Sc2NiPtPd2ZnCd (I212121)

Sc2NiPtPd2ZnCd was built from ScPtPdZn (I-4m2) by making a 1 + 1 superlattice of Zn and Cd (001) planes, then replacing 50% of the Pt by Ni in an ordered pattern.

We optimised the atoms and lattice with plane-wave r2SCAN in VASP, keeping the symmetry. For comparison we relaxed it with PBEsol (VASP) and the machine-learned potential MACE-MPA-0.

Computing times, on virtual CPUs of a shared Intel Xeon server
Method | k-points | One run
r2SCAN (VASP) | 6×6×6 | not given
r2SCAN (GPAW) | 6×6×6 | 52 min on 8 CPUs
PBEsol (VASP) | 6×6×6 | not given
MACE-MPA-0 | n/a | under 1 s on 1 CPU
One run is the wall time to compute the 16-atom cell from scratch, at fixed geometry with those k-points, plus any analysis of its bands, orbitals and charges, which differs between methods.

The properties listed below are for a state with no moment on Ni. The density of states is a broadened average over interpolated bands, and can be 20% or more from the value at the Fermi level itself.

The crystal is orthorhombic, I212121 (No. 24), with a = 5.895 Å, b = 5.895 Å, c = 14.658 Å. Its sites are Sc 4a (0.753, 0, 1/4), 4b (1/4, 0.005, 0); Cd 4a (0.262, 0, 1/4); Zn 4b (1/4, 0.494, 0); Pd 4c (0, 1/4, 0.1205), 4c (0, 1/4, 0.6184); Pt 4c (0, 1/4, 0.3806); Ni 4c (0, 1/4, 0.8807).

Property | r2SCAN | PBEsol | MACE-MPA-0
Formation energy (eV/atom) | −0.709 | −0.686 | −0.691
Volume per atom (Å³) | 15.92 | 15.52 | 16.40
Bulk modulus (GPa) | n/a | n/a | 120
Density of states within 0.4 eV of E_F (states/eV per atom) | 0.47 | 0.46 | n/a

It has no band gap in r2SCAN.

At 0 K, MACE-MPA-0 finds no imaginary vibration in a supercell of 64 atoms. Its r2SCAN energy of mixing from Sc2Pt2Pd2ZnCd and Sc2Ni2Pd2ZnCd in the P-4m2 structure is +7 meV/atom.